Relaxed structures: BaNiO3

In BaNiO3, one Ni atom in 6 was replaced by Be or Ta. All runs used one cell of 30 atoms, in which the atoms and the lattice relaxed.

Ta substituting for Ni in BaNiO3 (P63mc), 1 in 6, spin-polarized, relaxed in PBEsol:
{"group": "R3", "cell": {"a": 9.771, "c": 14.543}, "sites": [["Ba", "9b", 0.0004, 0.3425, 0.0117], ["Ba", "9b", 0.0034, 0.6591, 0.8329], ["Ni", "3a", 0, 0, 0.0906], ["Ni", "3a", 0, 0, 0.2553], ["Ni", "3a", 0, 0, 0.4198], ["Ni", "3a", 0, 0, 0.5838], ["Ni", "3a", 0, 0, 0.7482], ["O", "9b", 0.0004, 0.84, 0.0023], ["O", "9b", 0.0009, 0.8543, 0.6665], ["O", "9b", 0.0011, 0.1479, 0.502], ["O", "9b", 0.1478, 0.1468, 0.3381], ["O", "9b", 0.1496, 0.0007, 0.1743], ["O", "9b", 0.1548, 0.001, 0.8284], ["Ta", "3a", 0, 0, 0.9214]]}
